Relaxed structures: GaAl4P5

In GaAl4P5, one P atom in 15 (site 3 of 5) was replaced by C, Si or As. All runs used one cell of 30 atoms, in which the atoms and the lattice relaxed.

C substituting for P (site 3 of 5) in GaAl4P5 (Cm), 1 in 15, relaxed in PBEsol (VASP):
30
Lattice="-5.7331 -3.31 0.0022 -5.7349 3.3132 0.0011 1.9156 1.106 -15.5645" pbc="T T T"
P -3.807 -2.198 -13.209
P -5.73 1.095 -13.197
P -1.918 1.113 -13.198
Al -5.726 -1.118 -12.388
Al -1.893 -1.093 -12.39
Al -3.833 2.224 -12.389
P -5.73 -1.149 -10.029
P -1.868 -1.078 -10.031
P -3.862 2.235 -10.031
Ga -7.64 0.004 -9.272
Ga -3.818 0.005 -9.273
Ga 0.004 0.002 -8.989
C 0.001 0 -6.991
P -7.645 0.002 -6.942
P -3.823 0.002 -6.943
Al -4.078 -2.354 -6.381
Al -1.651 0.956 -6.382
Al -5.733 1.405 -6.381
P -3.833 -2.213 -3.988
P -5.736 1.12 -3.988
P -1.9 1.096 -3.989
Al -5.733 -1.097 -3.191
Al -1.914 -1.105 -3.185
Al -3.818 2.207 -3.192
P -5.735 -1.097 -0.812
P -1.918 -1.107 -0.804
P -3.819 2.205 -0.813
Al -7.645 -0.001 -0.001
Al -3.825 0.003 -0.003
Al 0.003 0.002 -0.021

Si substituting for P (site 3 of 5) in GaAl4P5 (Cm), 1 in 15, relaxed in PBEsol (VASP):
30
Lattice="-5.8035 -3.3506 0.0009 -5.8045 3.3524 0.0004 1.9364 1.118 -15.8556" pbc="T T T"
Al -5.804 1.12 -15.853
Al -1.933 1.117 -15.853
Al 1.933 1.116 -15.843
P -3.872 -2.236 -13.476
P -5.802 1.126 -13.483
P -1.927 1.116 -13.484
Al -5.803 -1.105 -12.694
Al -1.938 -1.119 -12.695
Al -3.859 2.23 -12.695
P -5.802 -1.109 -10.333
P -1.938 -1.119 -10.333
P -3.863 2.233 -10.333
Ga -7.737 0.002 -9.532
Ga -3.867 0.001 -9.532
Ga 0.003 0.002 -9.533
P -7.738 0.002 -7.159
P -3.868 0.001 -7.159
Si 0 0 -7.175
Al -3.84 -2.217 -6.312
Al -5.802 1.087 -6.311
Al -1.961 1.135 -6.312
P -3.858 -2.227 -3.938
P -5.803 1.104 -3.937
P -1.947 1.126 -3.938
Al -1.927 -1.112 -3.155
Al -5.803 -1.124 -3.149
Al -3.876 2.239 -3.15
P -5.806 -1.122 -0.778
P -1.933 -1.116 -0.785
P -3.875 2.236 -0.779

As substituting for P (site 3 of 5) in GaAl4P5 (Cm), 1 in 15, relaxed in PBEsol (VASP):
30
Lattice="-5.8121 -3.3556 -0.0002 -5.8127 3.3565 -0.0001 1.9369 1.1183 -15.8056" pbc="T T T"
Al 1.935 1.117 -15.798
P -3.878 -2.239 -13.43
P -5.812 1.124 -13.435
P -1.933 1.117 -13.435
Al -5.813 -1.111 -12.651
Al -1.942 -1.121 -12.651
Al -3.869 2.234 -12.651
P -5.813 -1.109 -10.285
P -1.945 -1.123 -10.285
P -3.868 2.233 -10.285
Ga -7.75 0.001 -9.492
Ga -3.875 0 -9.492
Ga 0 0 -9.543
P -7.75 0.001 -7.125
P -3.875 0 -7.125
As -0.001 0 -7.113
Al -3.826 -2.209 -6.307
Al -5.812 1.062 -6.307
Al -1.987 1.148 -6.307
P -3.869 -2.234 -3.937
P -5.812 1.112 -3.938
P -1.943 1.123 -3.938
Al -5.812 -1.121 -3.151
Al -1.935 -1.117 -3.153
Al -3.877 2.239 -3.151
P -5.814 -1.122 -0.781
P -1.936 -1.118 -0.785
P -3.879 2.238 -0.781
Al -7.751 0.001 0.001
Al -3.875 -0.001 0.001
